Relaxed structures: HfTaNb2S8

In a sheet of HfTaNb2S8, one S atom in 24 (next to 2 Nb and 1 Ta) was replaced by N, Se or Te. All runs used one cell of 36 atoms, in which the atoms and the in-plane lattice relaxed.

A sheet of HfTaNb2S8, relaxed in r2SCAN:
36
Lattice="10.3523 0 0 0 11.9591 0 0 0 16.2036" pbc="T T F"
S 0 10.024 6.547
S 3.451 10.024 6.547
S 6.902 10.024 6.547
S 1.725 0.934 6.571
S 5.176 0.934 6.571
S 8.627 0.934 6.571
S 1.725 7.054 6.626
S 5.176 7.054 6.626
S 8.627 7.054 6.626
S 0 3.882 6.663
S 3.451 3.882 6.663
S 6.902 3.882 6.663
Ta 0 0 8.102
Ta 3.451 0 8.102
Ta 6.902 0 8.102
Nb 1.725 2.802 8.122
Nb 5.176 2.802 8.122
Nb 8.627 2.802 8.122
Hf 0 5.98 8.102
Hf 3.451 5.98 8.102
Hf 6.902 5.98 8.102
Nb 1.725 9.157 8.082
Nb 5.176 9.157 8.082
Nb 8.627 9.157 8.082
S 0 8.077 9.541
S 3.451 8.077 9.541
S 6.902 8.077 9.541
S 1.725 4.906 9.577
S 5.176 4.906 9.577
S 8.627 4.906 9.577
S 1.725 11.025 9.632
S 5.176 11.025 9.632
S 8.627 11.025 9.632
S 0 1.935 9.656
S 3.451 1.935 9.656
S 6.902 1.935 9.656

A sheet of HfTaNb2S8, relaxed in PBEsol:
36
Lattice="10.1755 0 0 0 11.7525 0 0 0 16.2036" pbc="T T F"
S 0 9.844 6.534
S 3.392 9.844 6.534
S 6.784 9.844 6.534
S 1.696 0.915 6.552
S 5.088 0.915 6.552
S 8.48 0.915 6.552
S 0 3.816 6.642
S 3.392 3.816 6.642
S 6.784 3.816 6.642
S 1.696 6.938 6.608
S 5.088 6.938 6.608
S 8.48 6.938 6.608
Ta 0 0 8.102
Ta 3.392 0 8.102
Ta 6.784 0 8.102
Nb 1.696 2.756 8.117
Nb 5.088 2.756 8.117
Nb 8.48 2.756 8.117
Hf 0 5.876 8.102
Hf 3.392 5.876 8.102
Hf 6.784 5.876 8.102
Nb 1.696 8.996 8.086
Nb 5.088 8.996 8.086
Nb 8.48 8.996 8.086
S 1.696 4.814 9.595
S 5.088 4.814 9.595
S 8.48 4.814 9.595
S 0 7.937 9.561
S 3.392 7.937 9.561
S 6.784 7.937 9.561
S 0 1.909 9.669
S 3.392 1.909 9.669
S 6.784 1.909 9.669
S 1.696 10.838 9.652
S 5.088 10.838 9.652
S 8.48 10.838 9.652

A sheet of HfTaNb2S8, relaxed in r2SCAN+SOC:
36
Lattice="10.3508 0 0 0 11.9594 0 0 0 16.2036" pbc="T T F"
S 0 10.026 6.547
S 3.45 10.026 6.547
S 6.901 10.026 6.547
S 1.725 0.935 6.571
S 5.175 0.935 6.571
S 8.626 0.935 6.571
S 1.725 7.052 6.627
S 5.175 7.052 6.627
S 8.626 7.052 6.627
S 0 3.883 6.663
S 3.45 3.883 6.663
S 6.901 3.883 6.663
Ta 0 0 8.102
Ta 3.45 0 8.102
Ta 6.901 0 8.102
Nb 1.725 2.802 8.122
Nb 5.175 2.802 8.122
Nb 8.626 2.802 8.122
Hf 0 5.98 8.102
Hf 3.45 5.98 8.102
Hf 6.901 5.98 8.102
Nb 1.725 9.157 8.082
Nb 5.175 9.157 8.082
Nb 8.626 9.157 8.082
S 0 8.076 9.541
S 3.45 8.076 9.541
S 6.901 8.076 9.541
S 1.725 4.907 9.577
S 5.175 4.907 9.577
S 8.626 4.907 9.577
S 1.725 11.025 9.632
S 5.175 11.025 9.632
S 8.626 11.025 9.632
S 0 1.934 9.657
S 3.45 1.934 9.657
S 6.901 1.934 9.657

N substituting for S (next to 2 Nb and 1 Ta) in a sheet of HfTaNb2S8, 1 in 24, relaxed in r2SCAN:
36
Lattice="10.3826 0 0 0 11.9442 0 0 0 16.2036" pbc="T T F"
S 1.754 0.947 6.534
S 5.191 0.908 6.524
S 8.628 0.947 6.534
S 3.505 10.007 6.521
S 6.877 10.007 6.521
S 3.444 3.854 6.683
S 6.938 3.854 6.683
S 0 3.986 6.661
S 5.191 6.988 6.676
S 1.766 7.079 6.701
S 8.617 7.079 6.701
S 0 9.992 6.711
Ta 0 0.013 8.038
Ta 3.485 0.029 8.068
Ta 6.897 0.029 8.068
Nb 5.191 2.712 8.143
Hf 3.484 5.89 8.138
Hf 6.898 5.89 8.138
Nb 5.191 9.115 8.103
Nb 1.604 2.817 8.155
Nb 8.778 2.817 8.155
Hf 0 6.124 8.206
Nb 2.018 9.104 8.171
Nb 8.365 9.104 8.171
N 0 1.921 8.883
S 3.404 1.971 9.631
S 6.978 1.971 9.631
S 1.706 4.854 9.604
S 5.191 4.889 9.636
S 8.677 4.854 9.604
S 0 8.134 9.555
S 5.191 11.046 9.594
S 1.7 11.067 9.599
S 8.683 11.067 9.599
S 3.493 8.007 9.664
S 6.889 8.007 9.664

N substituting for S (next to 2 Nb and 1 Ta) in a sheet of HfTaNb2S8, 1 in 24, relaxed in PBEsol:
36
Lattice="10.1891 0 0 0 11.7263 0 0 0 16.2036" pbc="T T F"
S 1.723 0.925 6.53
S 5.095 0.907 6.513
S 8.466 0.925 6.53
S 3.436 9.821 6.502
S 6.753 9.821 6.502
S 0 3.9 6.64
S 5.095 6.873 6.64
S 3.38 3.795 6.662
S 6.809 3.795 6.662
S 1.724 6.944 6.664
S 8.465 6.944 6.664
S 0 9.797 6.689
Ta 0 0.025 8.07
Ta 3.434 0.007 8.08
Ta 6.755 0.007 8.08
Nb 5.095 2.706 8.129
Hf 3.42 5.814 8.138
Hf 6.769 5.814 8.138
Nb 5.095 8.955 8.1
Nb 1.595 2.767 8.152
Nb 8.594 2.767 8.152
Hf 0 5.985 8.19
Nb 1.935 8.936 8.15
Nb 8.254 8.936 8.15
N 0 1.892 8.937
S 1.682 4.764 9.622
S 8.508 4.764 9.622
S 0 7.979 9.569
S 5.095 10.827 9.64
S 1.677 10.853 9.629
S 8.513 10.853 9.629
S 3.354 1.926 9.652
S 6.835 1.926 9.652
S 5.095 4.79 9.651
S 3.426 7.871 9.667
S 6.763 7.871 9.667

Se substituting for S (next to 2 Nb and 1 Ta) in a sheet of HfTaNb2S8, 1 in 24, relaxed in r2SCAN:
36
Lattice="10.3694 0 0 0 11.9747 0 0 0 16.2036" pbc="T T F"
S 0 10.037 6.53
S 3.454 10.037 6.54
S 6.916 10.037 6.54
S 1.723 0.936 6.59
S 5.185 0.936 6.577
S 8.647 0.936 6.59
S 1.723 7.062 6.612
S 5.185 7.067 6.608
S 8.647 7.062 6.612
S 0 3.872 6.682
S 3.454 3.884 6.66
S 6.916 3.884 6.66
Nb 1.742 2.808 8.129
Nb 5.185 2.82 8.117
Nb 8.628 2.808 8.129
Hf 0 5.989 8.093
Hf 3.455 6.001 8.081
Hf 6.915 6.001 8.081
Nb 1.716 9.176 8.07
Nb 5.185 9.173 8.072
Nb 8.653 9.176 8.07
Ta 0 11.945 8.113
Ta 3.458 11.962 8.099
Ta 6.911 11.962 8.099
S 0 8.088 9.53
S 3.458 8.088 9.523
S 6.911 8.088 9.523
S 1.736 4.93 9.566
S 5.185 4.918 9.556
S 8.633 4.93 9.566
S 1.74 11.026 9.634
S 5.185 11.04 9.629
S 8.63 11.026 9.634
S 3.47 1.93 9.652
S 6.899 1.93 9.652
Se 0 1.942 9.846

Se substituting for S (next to 2 Nb and 1 Ta) in a sheet of HfTaNb2S8, 1 in 24, relaxed in PBEsol:
36
Lattice="10.1858 0 0 0 11.7617 0 0 0 16.2036" pbc="T T F"
S 5.093 0.913 6.55
S 0 9.854 6.527
S 3.394 9.851 6.522
S 6.792 9.851 6.522
S 1.692 0.916 6.564
S 8.494 0.916 6.564
S 3.393 3.813 6.639
S 6.793 3.813 6.639
S 1.695 6.945 6.597
S 5.093 6.945 6.591
S 8.491 6.945 6.597
S 0 3.811 6.659
Nb 1.706 2.763 8.121
Nb 5.093 2.758 8.113
Nb 8.48 2.763 8.121
Hf 0 5.893 8.099
Hf 3.394 5.884 8.084
Hf 6.792 5.884 8.084
Nb 1.7 9.011 8.076
Nb 5.093 9 8.073
Nb 8.485 9.011 8.076
Ta 0 11.747 8.109
Ta 3.397 11.752 8.097
Ta 6.788 11.752 8.097
S 3.398 7.942 9.547
S 6.788 7.942 9.547
S 1.703 4.834 9.588
S 5.093 4.821 9.578
S 8.482 4.834 9.588
S 0 7.949 9.552
S 5.093 10.843 9.645
S 3.405 1.902 9.665
S 6.78 1.902 9.665
S 1.707 10.837 9.652
S 8.479 10.837 9.652
Se 0 1.918 9.86

Te substituting for S (next to 2 Nb and 1 Ta) in a sheet of HfTaNb2S8, 1 in 24, relaxed in r2SCAN:
36
Lattice="10.3869 0 0 0 11.9917 0 0 0 16.2036" pbc="T T F"
S 0 10.058 6.512
S 3.457 10.052 6.529
S 6.93 10.052 6.529
S 1.72 0.941 6.609
S 5.193 0.937 6.576
S 8.666 0.941 6.609
S 1.721 7.072 6.593
S 5.193 7.081 6.583
S 8.666 7.072 6.593
S 0 3.864 6.705
S 3.451 3.881 6.654
S 6.936 3.881 6.654
Nb 1.743 2.812 8.149
Nb 5.193 2.844 8.103
Nb 8.644 2.812 8.149
Hf 0 6.005 8.081
Hf 3.456 6.014 8.052
Hf 6.931 6.014 8.052
Nb 1.706 9.199 8.051
Nb 5.193 9.174 8.057
Nb 8.681 9.199 8.051
Ta 0 11.947 8.127
Ta 3.467 11.971 8.091
Ta 6.92 11.971 8.091
S 5.193 4.93 9.529
S 0 8.104 9.515
S 3.466 8.097 9.498
S 6.921 8.097 9.498
S 3.497 1.921 9.645
S 6.89 1.921 9.645
S 1.747 4.966 9.557
S 8.64 4.966 9.557
S 1.761 11.024 9.632
S 8.626 11.024 9.632
S 5.193 11.051 9.614
Te 0 1.945 10.142

Te substituting for S (next to 2 Nb and 1 Ta) in a sheet of HfTaNb2S8, 1 in 24, relaxed in PBEsol:
36
Lattice="10.1998 0 0 0 11.7776 0 0 0 16.2036" pbc="T T F"
S 0 9.871 6.507
S 3.395 9.864 6.517
S 6.804 9.864 6.517
S 1.688 0.919 6.576
S 5.1 0.914 6.551
S 8.512 0.919 6.576
S 3.393 3.814 6.633
S 6.807 3.814 6.633
S 1.694 6.955 6.582
S 5.1 6.958 6.573
S 8.506 6.955 6.582
S 0 3.802 6.68
Nb 1.722 2.768 8.129
Nb 5.1 2.777 8.104
Nb 8.477 2.768 8.129
Hf 0 5.903 8.085
Hf 3.395 5.899 8.063
Hf 6.805 5.899 8.063
Nb 1.685 9.031 8.062
Nb 5.1 9.003 8.061
Nb 8.515 9.031 8.062
Ta 0 11.742 8.116
Ta 3.402 11.764 8.089
Ta 6.797 11.764 8.089
S 0 7.959 9.54
S 3.403 7.953 9.526
S 6.797 7.953 9.526
S 5.1 4.833 9.555
S 1.711 4.864 9.579
S 8.489 4.864 9.579
S 5.1 10.854 9.628
S 3.428 1.893 9.663
S 6.772 1.893 9.663
S 1.725 10.838 9.651
S 8.475 10.838 9.651
Te 0 1.921 10.129

Te substituting for S (next to 2 Nb and 1 Ta) in a sheet of HfTaNb2S8, 1 in 24, relaxed in r2SCAN+SOC:
36
Lattice="10.3832 0 0 0 11.9896 0 0 0 16.2036" pbc="T T F"
S 0 10.057 6.512
S 3.456 10.05 6.53
S 6.927 10.05 6.53
S 1.72 0.941 6.608
S 5.192 0.937 6.576
S 8.663 0.941 6.608
S 1.72 7.07 6.594
S 5.192 7.078 6.584
S 8.663 7.07 6.594
S 0 3.865 6.705
S 3.45 3.882 6.654
S 6.934 3.882 6.654
Nb 1.743 2.811 8.147
Nb 5.192 2.844 8.103
Nb 8.64 2.811 8.147
Hf 0 6.003 8.081
Hf 3.455 6.013 8.053
Hf 6.928 6.013 8.053
Nb 1.704 9.197 8.052
Nb 5.192 9.172 8.057
Nb 8.679 9.197 8.052
Ta 0 11.946 8.127
Ta 3.465 11.969 8.091
Ta 6.918 11.969 8.091
S 5.192 4.93 9.529
S 0 8.101 9.516
S 3.464 8.095 9.498
S 6.919 8.095 9.498
S 3.495 1.92 9.645
S 6.888 1.92 9.645
S 1.746 4.965 9.556
S 8.637 4.965 9.556
S 1.76 11.022 9.632
S 5.192 11.049 9.613
S 8.623 11.022 9.632
Te 0 1.945 10.142
